Relaxed structures: Ga2Sb2Se3Te3

In Ga2Sb2Se3Te3, every Sb atom was replaced by P, Sc, As or In. Each began in the structure of Ga2Sb2Se3Te3, and the atoms and the lattice relaxed within its symmetry.

Ga2Sb2Se3Te3 (P2/m), relaxed in LDA (VASP):
{"group": "P2/m", "cell": {"a": 6.988, "b": 3.968, "c": 9.461, "beta": 101.75}, "sites": [["Ga", "2n", 0.0662, 0.5, 0.7902], ["Sb", "2m", 0.4067, 0, 0.1915], ["Se", "1e", 0.5, 0.5, 0], ["Se", "2n", 0.2834, 0.5, 0.3566], ["Te", "1a", 0, 0, 0], ["Te", "2m", 0.1942, 0, 0.6348]]}

Ga2Sb2Se3Te3 (P2/m), relaxed in vdW-DF3-opt1 (Quantum ESPRESSO):
{"group": "P2/m", "cell": {"a": 7.063, "b": 4.013, "c": 9.639, "beta": 101.93}, "sites": [["Ga", "2n", 0.066, 0.5, 0.7906], ["Sb", "2m", 0.4072, 0, 0.1909], ["Se", "1e", 0.5, 0.5, 0], ["Se", "2n", 0.2855, 0.5, 0.3542], ["Te", "1a", 0, 0, 0], ["Te", "2m", 0.1939, 0, 0.6364]]}

Ga2Sb2Se3Te3 (P2/m), relaxed in HSE06+D3(BJ) (our DFT code):
{"group": "P2/m", "cell": {"a": 6.901, "b": 3.941, "c": 9.565, "beta": 102.29}, "sites": [["Ga", "2n", 0.0711, 0.5, 0.7934], ["Sb", "2m", 0.406, 0, 0.1897], ["Se", "1e", 0.5, 0.5, 0], ["Se", "2n", 0.2854, 0.5, 0.3504], ["Te", "1a", 0, 0, 0], ["Te", "2m", 0.1951, 0, 0.6383]]}

Ga2P2Se3Te3 (P2/m), unstable to distortion according to a learned potential, relaxed in rVV10 (our DFT code):
{"group": "P2/m", "cell": {"a": 6.744, "b": 3.936, "c": 9.668, "beta": 104.0}, "sites": [["Ga", "2n", 0.0996, 0.5, 0.8022], ["P", "2m", 0.3969, 0, 0.1869], ["Se", "1e", 0.5, 0.5, 0], ["Se", "2n", 0.2958, 0.5, 0.33], ["Te", "1a", 0, 0, 0], ["Te", "2m", 0.2171, 0, 0.6372]]}

Ga2P2Se3Te3 (P2/m), unstable to distortion according to a learned potential, relaxed in HSE06+D3(BJ) (our DFT code):
{"group": "P2/m", "cell": {"a": 6.463, "b": 3.782, "c": 9.287, "beta": 104.11}, "sites": [["Ga", "2n", 0.102, 0.5, 0.8031], ["P", "2m", 0.3972, 0, 0.1832], ["Se", "1e", 0.5, 0.5, 0], ["Se", "2n", 0.2965, 0.5, 0.3274], ["Te", "1a", 0, 0, 0], ["Te", "2m", 0.2184, 0, 0.6346]]}

Ga2P2Se3Te3 (P2/m), unstable to distortion according to a learned potential, relaxed in LDA (CP2K):
{"group": "P2/m", "cell": {"a": 6.537, "b": 3.817, "c": 9.309, "beta": 103.53}, "sites": [["Ga", "2n", 0.0974, 0.5, 0.8012], ["P", "2m", 0.3974, 0, 0.1817], ["Se", "1e", 0.5, 0.5, 0], ["Se", "2n", 0.2954, 0.5, 0.3292], ["Te", "1a", 0, 0, 0], ["Te", "2m", 0.2187, 0, 0.6346]]}

Ga2Sc2Se3Te3 (P2/m), unstable to distortion according to a learned potential, relaxed in rVV10 (our DFT code):
{"group": "P2/m", "cell": {"a": 7.191, "b": 3.898, "c": 9.896, "beta": 99.34}, "sites": [["Ga", "2n", 0.0434, 0.5, 0.7704], ["Sc", "2m", 0.4038, 0, 0.1709], ["Se", "1e", 0.5, 0.5, 0], ["Se", "2n", 0.298, 0.5, 0.3294], ["Te", "1a", 0, 0, 0], ["Te", "2m", 0.2246, 0, 0.6531]]}

Ga2Sc2Se3Te3 (P2/m), unstable to distortion according to a learned potential, relaxed in HSE06+D3(BJ) (our DFT code):
{"group": "P2/m", "cell": {"a": 6.938, "b": 3.803, "c": 9.607, "beta": 99.59}, "sites": [["Ga", "2n", 0.0438, 0.5, 0.7704], ["Sc", "2m", 0.4016, 0, 0.1715], ["Se", "1e", 0.5, 0.5, 0], ["Se", "2n", 0.2978, 0.5, 0.3338], ["Te", "1a", 0, 0, 0], ["Te", "2m", 0.2203, 0, 0.6529]]}

Ga2Sc2Se3Te3 (P2/m), unstable to distortion according to a learned potential, relaxed in LDA (CP2K):
{"group": "P2/m", "cell": {"a": 6.991, "b": 3.785, "c": 9.579, "beta": 99.14}, "sites": [["Ga", "2n", 0.0449, 0.5, 0.7759], ["Sc", "2m", 0.4027, 0, 0.1714], ["Se", "1e", 0.5, 0.5, 0], ["Se", "2n", 0.2952, 0.5, 0.332], ["Te", "1a", 0, 0, 0], ["Te", "2m", 0.2244, 0, 0.6534]]}

Ga2As2Se3Te3 (P2/m), relaxed in rVV10 (our DFT code):
{"group": "P2/m", "cell": {"a": 6.91, "b": 3.994, "c": 9.764, "beta": 102.95}, "sites": [["As", "2m", 0.4016, 0, 0.188], ["Ga", "2n", 0.0868, 0.5, 0.797], ["Se", "1e", 0.5, 0.5, 0], ["Se", "2n", 0.2898, 0.5, 0.3378], ["Te", "1a", 0, 0, 0], ["Te", "2m", 0.2098, 0, 0.6393]]}

Ga2As2Se3Te3 (P2/m), relaxed in HSE06+D3(BJ) (our DFT code):
{"group": "P2/m", "cell": {"a": 6.605, "b": 3.846, "c": 9.431, "beta": 103.47}, "sites": [["As", "2m", 0.3992, 0, 0.187], ["Ga", "2n", 0.0969, 0.5, 0.8022], ["Se", "1e", 0.5, 0.5, 0], ["Se", "2n", 0.287, 0.5, 0.3348], ["Te", "1a", 0, 0, 0], ["Te", "2m", 0.2096, 0, 0.6376]]}

Ga2As2Se3Te3 (P2/m), relaxed in LDA (CP2K):
{"group": "P2/m", "cell": {"a": 6.691, "b": 3.875, "c": 9.413, "beta": 102.92}, "sites": [["As", "2m", 0.3998, 0, 0.1848], ["Ga", "2n", 0.0899, 0.5, 0.7983], ["Se", "1e", 0.5, 0.5, 0], ["Se", "2n", 0.2874, 0.5, 0.3374], ["Te", "1a", 0, 0, 0], ["Te", "2m", 0.2108, 0, 0.6363]]}

Ga2In2Se3Te3 (P2/m), unstable to distortion according to a learned potential, relaxed in rVV10 (our DFT code):
{"group": "P2/m", "cell": {"a": 7.276, "b": 4.054, "c": 9.524, "beta": 99.48}, "sites": [["Ga", "2n", 0.0566, 0.5, 0.7776], ["In", "2m", 0.4068, 0, 0.191], ["Se", "1e", 0.5, 0.5, 0], ["Se", "2n", 0.2783, 0.5, 0.3488], ["Te", "1a", 0, 0, 0], ["Te", "2m", 0.2109, 0, 0.6411]]}

Ga2In2Se3Te3 (P2/m), unstable to distortion according to a learned potential, relaxed in LDA (VASP) (doubtful: it relaxed to a cell whose proportions differ from the given one's by over 8%):
{"group": "P2/m", "cell": {"a": 7.011, "b": 3.939, "c": 9.121, "beta": 100.11}, "sites": [["Ga", "2n", 0.0657, 0.5, 0.7827], ["In", "2m", 0.4034, 0, 0.1933], ["Se", "1e", 0.5, 0.5, 0], ["Se", "2n", 0.2738, 0.5, 0.3521], ["Te", "1a", 0, 0, 0], ["Te", "2m", 0.2106, 0, 0.6373]]}

Ga2In2Se3Te3 (P2/m), unstable to distortion according to a learned potential, relaxed in vdW-DF3-opt1 (Quantum ESPRESSO) (doubtful: it relaxed to a cell whose proportions differ from the given one's by over 8%):
{"group": "P2/m", "cell": {"a": 7.099, "b": 3.985, "c": 9.28, "beta": 100.06}, "sites": [["Ga", "2n", 0.064, 0.5, 0.782], ["In", "2m", 0.4042, 0, 0.1924], ["Se", "1e", 0.5, 0.5, 0], ["Se", "2n", 0.2755, 0.5, 0.3506], ["Te", "1a", 0, 0, 0], ["Te", "2m", 0.2103, 0, 0.6384]]}

Ga2In2Se3Te3 (P2/m), unstable to distortion according to a learned potential, relaxed in HSE06+D3(BJ) (our DFT code):
{"group": "P2/m", "cell": {"a": 6.959, "b": 3.91, "c": 9.346, "beta": 100.3}, "sites": [["Ga", "2n", 0.0637, 0.5, 0.7818], ["In", "2m", 0.4053, 0, 0.1903], ["Se", "1e", 0.5, 0.5, 0], ["Se", "2n", 0.2774, 0.5, 0.3439], ["Te", "1a", 0, 0, 0], ["Te", "2m", 0.2108, 0, 0.6442]]}

Ga2As2Se3Te3 (P2/m), held on the lattice of Ga2Sb2Se3Te3, relaxed in r2SCAN+D3(BJ) (our DFT code):
{"group": "P2/m", "cell": {"a": 7.019, "b": 3.986, "c": 9.937, "beta": 101.53}, "sites": [["As", "2m", 0.3978, 0, 0.173], ["Ga", "2n", 0.0786, 0.5, 0.8], ["Se", "1e", 0.5, 0.5, 0], ["Se", "2n", 0.2781, 0.5, 0.3171], ["Te", "1a", 0, 0, 0], ["Te", "2m", 0.222, 0, 0.6628]]}

Ga2As2Se3Te3 (P2/m), held on the lattice of Ga2Sb2Se3Te3, relaxed in rVV10 (our DFT code):
{"group": "P2/m", "cell": {"a": 7.239, "b": 4.097, "c": 9.823, "beta": 100.98}, "sites": [["As", "2m", 0.4045, 0, 0.1805], ["Ga", "2n", 0.0662, 0.5, 0.7877], ["Se", "1e", 0.5, 0.5, 0], ["Se", "2n", 0.2877, 0.5, 0.3326], ["Te", "1a", 0, 0, 0], ["Te", "2m", 0.2198, 0, 0.6497]]}

Ga2As2Se3Te3 (P2/m), held on the lattice of Ga2Sb2Se3Te3, relaxed in HSE06+D3(BJ) (our DFT code):
{"group": "P2/m", "cell": {"a": 6.902, "b": 3.941, "c": 9.567, "beta": 102.27}, "sites": [["As", "2m", 0.3963, 0, 0.1797], ["Ga", "2n", 0.0882, 0.5, 0.799], ["Se", "1e", 0.5, 0.5, 0], ["Se", "2n", 0.2789, 0.5, 0.3255], ["Te", "1a", 0, 0, 0], ["Te", "2m", 0.2204, 0, 0.6508]]}

Ga2As2Se3Te3 (P2/m), held on the lattice of Ga2Sb2Se3Te3, relaxed in LDA (CP2K):
{"group": "P2/m", "cell": {"a": 7.012, "b": 3.976, "c": 9.52, "beta": 101.53}, "sites": [["As", "2m", 0.3967, 0, 0.178], ["Ga", "2n", 0.0818, 0.5, 0.7955], ["Se", "1e", 0.5, 0.5, 0], ["Se", "2n", 0.2785, 0.5, 0.328], ["Te", "1a", 0, 0, 0], ["Te", "2m", 0.2225, 0, 0.6491]]}
